Y3IrO (Cmcm)

The starting structure is a calculated one from the Alexandria database (agm002300457).

Structure relaxed by r2SCAN in our DFT code. Also run on that structure: the hybrid HSE06 (our DFT code). Relaxed separately: PBEsol (our DFT code) and the machine-learned potential SevenNet-l3i5.

Computing times, on virtual CPUs of a shared AMD EPYC server
Method | k-points | One run
r2SCAN (our DFT code) | 9×9×4 | 81 s on 1 CPU
r2SCAN (VASP) | 9×9×4 | not given
PBEsol (our DFT code) | 9×9×4 | 50 s on 1 CPU
r2SCAN (our DFT code, second run) | 9×9×4 | 65 s on 1 CPU
HSE06 (our DFT code) | 9×9×4 | 59 s on 12 CPUs
SevenNet-l3i5 | n/a | under 1 s on 1 CPU
One run is the wall time to compute the 10-atom cell from scratch, at fixed geometry with those k-points, plus any analysis of its bands, orbitals and charges, which differs between methods.

HSE06 tends to make a metal's bands too wide and its moments too large, so a GGA is often nearer to measurement. The density of states is a broadened average over interpolated bands, and can be 20% or more from the value at the Fermi level itself.

{"space_group": "Cmcm (No. 63)", "abc_angstrom": [3.73, 12.133, 8.987], "angles": [90, 90, 90], "sites": [["O", "4a", 0, 0, 0], ["Y", "4c", 0, 0.0634, 0.75], ["Y", "8f", 0, 0.6367, 0.0647], ["Ir", "4c", 0, 0.2585, 0.25]]}

Property | r2SCAN | HSE06 | PBEsol | SevenNet-l3i5
Formation energy (eV/atom) | −1.705 | n/a | −1.583 | −1.488
Volume per atom (Å³) | 20.34 | n/a | 19.64 | 20.24
Bulk modulus (GPa) | n/a | n/a | 106 | 104
Density of states at E_F (states/eV per atom) | 0.58 | 0.41 | 0.67 | n/a
Shear modulus (GPa) | n/a | n/a | 42 | 26
Debye temperature from elasticity (K) | n/a | n/a | 282 | 225
Highest phonon at Γ (cm⁻¹) | n/a | n/a | 344 | 313

It has no band gap in r2SCAN. It has none in HSE06 either.

At 0 K, PBEsol finds no imaginary vibration at the zone centre.